Crystal record: LaRu3Pb2 (P6/mmm)

The starting structure is that of LaRu3Si2 (P6/mmm), with Si replaced by Pb.

Method
PBEsol: plane-wave DFT (GPAW), gave the structure
SevenNet-l3i5: machine-learned potential, relaxed for itself
r2SCAN: meta-GGA DFT (VASP), at the PBEsol geometry

Computing times, on virtual CPUs of a shared server
Method | k-points | One run
PBEsol (GPAW) | 8×8×9 | 1.7 min on 6 CPUs
r2SCAN (VASP) | 8×8×9 | not given
SevenNet-l3i5 | n/a | under 1 s on 1 CPU
One run is the wall time to compute the 6-atom cell from scratch, at fixed geometry with those k-points, plus any analysis of its bands, orbitals and charges, which differs between methods.

A machine-learned potential finds that this structure, once disturbed, distorts and gains at least 91 meV per atom. The density of states is a broadened average over interpolated bands, and can be 20% or more from the value at the Fermi level itself. The spins were started parallel, and another order may lie lower. The k-mesh alone can make changes of about 3% in the density of states, so its trend here is hardly resolved.

Properties
Property | Method and value
Formation energy (eV/atom) | PBEsol gives 0.210, SevenNet-l3i5 gives 0.192
Spin moment per atom (μB) | PBEsol gives 0.10, r2SCAN gives 0.24
Volume per atom (Å³) | PBEsol gives 20.53, SevenNet-l3i5 gives 21.51
Bulk modulus (GPa) | SevenNet-l3i5 gives 127
Density of states at E_F (states/eV per atom) | PBEsol gives 1.13, r2SCAN gives 0.85

It has no band gap in PBEsol, and the states at the Fermi level are mainly Ru d.

Stability
At 0 K, SevenNet-l3i5 finds it unstable, with imaginary vibration at the zone centre (down to 113i cm⁻¹). In PBEsol it is unstable against its elements.

Structure
The crystal is hexagonal, P6/mmm (No. 191), with a = 5.803 Å, c = 4.224 Å. Its sites are Ru 3g (0, 1/2, 1/2); La 1a (0, 0, 0); Pb 2c (1/3, 2/3, 0).